Relaxed structures: PbMoO4

Films of PbMoO4 with (001) faces were cut to different thicknesses. Each has the bulk's composition, and bare surfaces. The in-plane lattice was held at the bulk's, and all atoms relaxed.

The (001) surface of PbMoO4 (I41/a), 6.2 Å film, relaxed in PBE:
12
Lattice="5.5091 0 0 0 5.5091 0 0 0 18.0479" pbc="T T F"
O 3.535 1.164 6.618
O 1.974 4.345 6.618
Mo 2.755 0 7.647
Pb 0 2.755 7.64
O 1.413 0.88 8.567
O 4.096 4.629 8.567
O 4.096 1.875 9.481
O 1.413 3.634 9.481
Pb 0 0 10.408
Mo 2.755 2.755 10.401
O 1.974 1.59 11.429
O 3.535 3.919 11.429

The (001) surface of PbMoO4 (I41/a), 9.2 Å film, relaxed in PBE:
18
Lattice="5.5091 0 0 0 5.5091 0 0 0 21.1265" pbc="T T F"
O 3.573 1.185 6.591
O 1.936 4.324 6.591
Mo 2.755 0 7.587
Pb 0 2.755 7.627
O 1.447 0.854 8.536
O 4.062 4.655 8.536
O 4.053 2.008 9.584
O 1.456 3.502 9.584
Pb 0 0 10.563
Mo 2.755 2.755 10.563
O 2.008 1.456 11.542
O 3.502 4.053 11.542
O 4.655 1.447 12.59
O 0.854 4.062 12.59
Pb 2.755 0 13.499
Mo 0 2.755 13.539
O 1.185 1.936 14.535
O 4.324 3.573 14.535

The (001) surface of PbMoO4 (I41/a), 12.3 Å film, relaxed in PBE:
24
Lattice="5.5091 0 0 0 5.5091 0 0 0 24.2051" pbc="T T F"
O 3.559 1.173 6.589
O 1.95 4.336 6.589
Mo 2.755 0 7.6
Pb 0 2.755 7.618
O 1.44 0.866 8.546
O 4.069 4.644 8.546
O 4.093 1.963 9.517
O 1.416 3.546 9.517
Pb 0 0 10.483
Mo 2.755 2.755 10.454
O 2.045 1.502 11.472
O 3.464 4.007 11.472
O 4.8 1.502 12.733
O 0.709 4.007 12.733
Pb 2.755 0 13.722
Mo 0 2.755 13.751
O 1.338 1.963 14.688
O 4.171 3.546 14.688
O 4.195 0.866 15.659
O 1.314 4.644 15.659
Mo 0 0 16.605
Pb 2.755 2.755 16.587
O 0.805 1.173 17.616
O 4.704 4.336 17.616

The (001) surface of PbMoO4 (I41/a), 15.4 Å film, relaxed in PBE:
30
Lattice="5.5091 0 0 0 5.5091 0 0 0 27.2837" pbc="T T F"
O 3.568 1.175 6.596
O 1.941 4.334 6.596
Mo 2.755 0 7.601
Pb 0 2.755 7.628
O 1.447 0.864 8.55
O 4.062 4.645 8.55
O 4.08 1.981 9.548
O 1.429 3.528 9.548
Pb 0 0 10.52
Mo 2.755 2.755 10.499
O 2.038 1.488 11.511
O 3.471 4.021 11.511
O 4.767 1.458 12.663
O 0.742 4.051 12.663
Pb 2.755 0 13.642
Mo 0 2.755 13.642
O 1.297 2.012 14.62
O 4.212 3.497 14.62
O 4.243 0.716 15.773
O 1.266 4.793 15.773
Mo 0 0 16.785
Pb 2.755 2.755 16.764
O 0.773 1.326 17.735
O 4.736 4.183 17.735
O 3.618 1.308 18.733
O 1.891 4.201 18.733
Mo 2.755 0 19.682
Pb 0 2.755 19.656
O 1.579 0.814 20.687
O 3.93 4.695 20.687
